Relaxed structures: WGe

A uniaxial stress strained WGe along [111]. Positive strain is tensile. The atoms and the rest of the lattice relaxed, so that the only stress is the imposed one.

WGe (P213), relaxed in HSEsol:
{"group": "P2_13", "cell": {"a": 4.928}, "sites": [["Ge", "4a", 0.0977, 0.5977, 0.9023], ["W", "4a", 0.1135, 0.1135, 0.1135]]}

WGe (P213), -1.5% uniaxial strain along [111], relaxed in PBEsol:
{"group": "R3", "cell": {"a": 7.031, "c": 8.448}, "sites": [["Ge", "3a", 0, 0, 0.4039], ["Ge", "9b", 0.0366, 0.2692, 0.8658], ["W", "3a", 0, 0, 0.1121], ["W", "9b", 0.0901, 0.6831, 0.2956]]}

WGe (P213), -1.5% uniaxial strain along [111], relaxed in r2SCAN:
{"group": "R3", "cell": {"a": 7.058, "c": 8.48}, "sites": [["Ge", "3a", 0, 0, 0.404], ["Ge", "9b", 0.0366, 0.2691, 0.8657], ["W", "3a", 0, 0, 0.1131], ["W", "9b", 0.0893, 0.6817, 0.2953]]}

WGe (P213), -3% uniaxial strain along [111], relaxed in PBEsol:
{"group": "R3", "cell": {"a": 7.063, "c": 8.319}, "sites": [["Ge", "3a", 0, 0, 0.4051], ["Ge", "9b", 0.0361, 0.2699, 0.8658], ["W", "3a", 0, 0, 0.1113], ["W", "9b", 0.0887, 0.6834, 0.2954]]}

WGe (P213), -3% uniaxial strain along [111], relaxed in r2SCAN:
{"group": "R3", "cell": {"a": 7.09, "c": 8.351}, "sites": [["Ge", "3a", 0, 0, 0.4052], ["Ge", "9b", 0.0361, 0.2697, 0.8657], ["W", "3a", 0, 0, 0.1123], ["W", "9b", 0.0879, 0.682, 0.2951]]}

WGe (P213), -4.5% uniaxial strain along [111], relaxed in PBEsol:
{"group": "R3", "cell": {"a": 7.098, "c": 8.19}, "sites": [["Ge", "3a", 0, 0, 0.4064], ["Ge", "9b", 0.0357, 0.2707, 0.8659], ["W", "3a", 0, 0, 0.1106], ["W", "9b", 0.0872, 0.6837, 0.2951]]}

WGe (P213), -4.5% uniaxial strain along [111], relaxed in r2SCAN:
{"group": "R3", "cell": {"a": 7.124, "c": 8.222}, "sites": [["Ge", "3a", 0, 0, 0.4067], ["Ge", "9b", 0.0356, 0.2704, 0.8657], ["W", "3a", 0, 0, 0.1116], ["W", "9b", 0.0864, 0.6825, 0.2948]]}

WGe (P213), -4.5% uniaxial strain along [111], relaxed in HSE06:
{"group": "R3", "cell": {"a": 7.107, "c": 8.204}, "sites": [["Ge", "3a", 0, 0, 0.4057], ["Ge", "9b", 0.0351, 0.2699, 0.8661], ["W", "3a", 0, 0, 0.1116], ["W", "9b", 0.087, 0.6824, 0.2948]]}

WGe (P213), -4.5% uniaxial strain along [111], relaxed in HSEsol:
{"group": "R3", "cell": {"a": 7.061, "c": 8.151}, "sites": [["Ge", "3a", 0, 0, 0.4056], ["Ge", "9b", 0.0353, 0.2702, 0.8662], ["W", "3a", 0, 0, 0.1112], ["W", "9b", 0.0875, 0.6828, 0.2949]]}

WGe (P213), -4.5% uniaxial strain along [111], other dimensions held, relaxed in PBEsol:
{"group": "R3", "cell": {"a": 7.002, "c": 8.19}, "sites": [["Ge", "3a", 0, 0, 0.4051], ["Ge", "9b", 0.036, 0.2705, 0.866], ["W", "3a", 0, 0, 0.11], ["W", "9b", 0.0892, 0.6846, 0.2956]]}

WGe (P213), -4.5% uniaxial strain along [111], other dimensions held, relaxed in r2SCAN:
{"group": "R3", "cell": {"a": 7.029, "c": 8.222}, "sites": [["Ge", "3a", 0, 0, 0.4053], ["Ge", "9b", 0.0359, 0.2703, 0.8659], ["W", "3a", 0, 0, 0.111], ["W", "9b", 0.0885, 0.6835, 0.2953]]}
